Monoclinic Zn2SiGeSb4 from first principles

This crystal was built from ZnGeN2 (Pna21) by replacing 50% of the Ge by Si in an ordered pattern, then replacing N by Sb.

VASP relaxed the cell in r2SCAN, with PBE PAW potentials (Si, Zn, Ge_d, Sb), a 520 eV cutoff, Gaussian smearing of 0.02 eV. That geometry also served for the hybrid B3LYP (VASP). A copy was also relaxed with PBEsol (VASP).

Computing times, on virtual CPUs of a shared server
Method | k-points | One run
r2SCAN (VASP) | 4×3×4 | not given
r2SCAN (GPAW) | 4×3×4 | 73 min on 8 CPUs
PBEsol (VASP) | 4×3×4 | not given
MS2 (VASP) | 4×3×4 | not given
B3LYP (VASP) | 2×2×2 | not given
One run is the wall time to compute the 16-atom cell from scratch, at fixed geometry with those k-points, plus any analysis of its bands, orbitals and charges, which differs between methods.

The B3LYP k-mesh misses a band edge, which was reached by a step of 0.23 eV along the r2SCAN bands.

The crystal is monoclinic (Pc). Its primitive cell in POSCAR format:
Zn2SiGeSb4
1.0
-7.3931 0 0
0 0.0111 -8.5878
0 -7.0637 -0.0069
Sb Zn Si Ge
8 4 2 2
Direct
0.5836 0.8754 0.3752
0.4074 0.1205 0.8748
0.9164 0.3754 0.8752
0.0926 0.6205 0.3748
0.5778 0.3765 0.379
0.0784 0.1276 0.3695
0.9222 0.8765 0.879
0.4216 0.6276 0.8695
0.5877 0.8758 0.0018
0.9123 0.3758 0.5018
0.4101 0.1247 0.5012
0.0899 0.6247 0.0012
0.0774 0.1272 0.9999
0.4226 0.6272 0.4999
0.9226 0.8724 0.5006
0.5774 0.3724 0.0006

Method | Band gap (eV) | Formation energy (eV/atom) | Volume per atom (Å³) | Harmonic-mean electron mass (m_e)
r2SCAN | 0.30 | −0.022 | 28.03 | 0.221
B3LYP | 1.12 | n/a | n/a | n/a
PBEsol | 0.03 | 0.057 | 27.62 | n/a

In r2SCAN the gap is indirect; the valence edge is mainly Sb p.

At 0 K, the machine-learned potential MACE-MPA-0 finds no imaginary vibration at the zone centre.